Relaxed structures: Y2CdZrO6

Films of Y2CdZrO6 with (001) faces were cut to different thicknesses. Each has the bulk's composition, and bare surfaces. Indices refer to the conventional cell of the ordered crystal (P21/c). The in-plane lattice was held at the bulk's, and all atoms relaxed.

The (001) surface of Y2CdZrO6 (P21/c), 5.8 Å film, relaxed in PBE (VASP):
20
Lattice="5.3791 0 0 0 9.1346 0 0 0 18.3066" pbc="T T F"
O 4.767 0.261 6.823
O 4.111 5.939 6.862
O 3.25 3.07 7.498
Cd 2.765 0.081 7.558
Y 5.221 2.234 7.834
Y 5.218 7.47 7.803
Zr 2.818 4.949 7.937
O 1.922 7.071 8.252
O 0.802 4.252 8.485
O 1.401 1.053 8.837
O 4.091 8.363 9.47
O 3.491 5.163 9.821
O 4.612 2.344 10.055
Zr 0.128 4.467 10.369
Y 2.529 1.945 10.503
Y 2.531 7.181 10.473
Cd 0.076 0.2 10.749
O 0.56 6.346 10.809
O 1.421 3.477 11.445
O 2.077 0.02 11.483

The (001) surface of Y2CdZrO6 (P21/c), 8.6 Å film, relaxed in PBE (VASP):
30
Lattice="5.3791 0 0 0 9.1346 0 0 0 21.1844" pbc="T T F"
O 4.744 0.153 6.947
O 4.417 5.552 6.9
O 1.912 6.839 7.469
Y 5.314 2.178 7.599
Cd 2.697 8.994 7.658
Zr 2.809 5.018 7.833
O 3.356 2.935 7.937
Y 5.235 7.259 7.989
O 1.275 1.032 8.819
O 1.003 3.966 8.846
O 3.813 8.281 9.508
O 3.644 5.404 9.6
Y 2.474 2.495 10.116
O 0.799 6.683 10.293
Cd 0 0.169 10.592
Zr 0 4.736 10.592
O 4.58 2.789 10.892
Y 2.905 6.977 11.069
O 1.735 4.068 11.584
O 1.566 1.191 11.677
O 4.376 5.505 12.338
O 4.104 8.439 12.365
Y 0.144 2.213 13.196
O 2.023 6.536 13.247
Zr 2.57 4.454 13.351
Cd 2.682 0.478 13.527
Y 0.065 7.294 13.586
O 3.467 2.632 13.715
O 0.635 0.184 14.237
O 0.962 3.92 14.285

The (001) surface of Y2CdZrO6 (P21/c), 11.5 Å film, relaxed in PBE (VASP):
40
Lattice="5.3791 0 0 0 9.1346 0 0 0 24.0622" pbc="T T F"
O 4.734 0.217 6.91
O 4.47 5.562 7.024
O 1.947 6.873 7.403
Y 5.281 2.204 7.655
Cd 2.703 9.057 7.678
O 3.303 2.963 7.926
Zr 2.805 5.055 7.862
Y 5.28 7.364 7.924
O 1.251 1.031 8.866
O 0.97 3.954 8.867
O 3.81 8.242 9.474
O 3.49 5.295 9.713
O 0.77 6.65 10.143
Y 2.441 2.568 10.173
Zr 0.01 4.781 10.509
Cd 0.01 0.104 10.64
O 4.544 2.761 10.862
Y 2.862 7.022 11.067
O 1.58 1.191 11.701
O 1.532 4.058 11.754
O 4.221 5.47 12.308
O 4.27 8.337 12.362
Y 0.172 2.506 12.995
O 1.854 6.767 13.2
Cd 2.699 0.29 13.423
Zr 2.699 4.747 13.553
O 3.459 2.878 13.919
Y 5.13 6.96 13.889
O 0.801 4.233 14.35
O 1.12 1.286 14.589
O 3.66 5.574 15.196
O 3.941 8.497 15.196
Y 2.59 2.164 16.139
O 0.613 6.565 16.136
Zr 0.116 4.473 16.2
Cd 0.013 0.471 16.385
Y 2.592 7.324 16.407
O 4.636 2.655 16.659
O 1.781 3.966 17.038
O 2.044 0.176 17.153
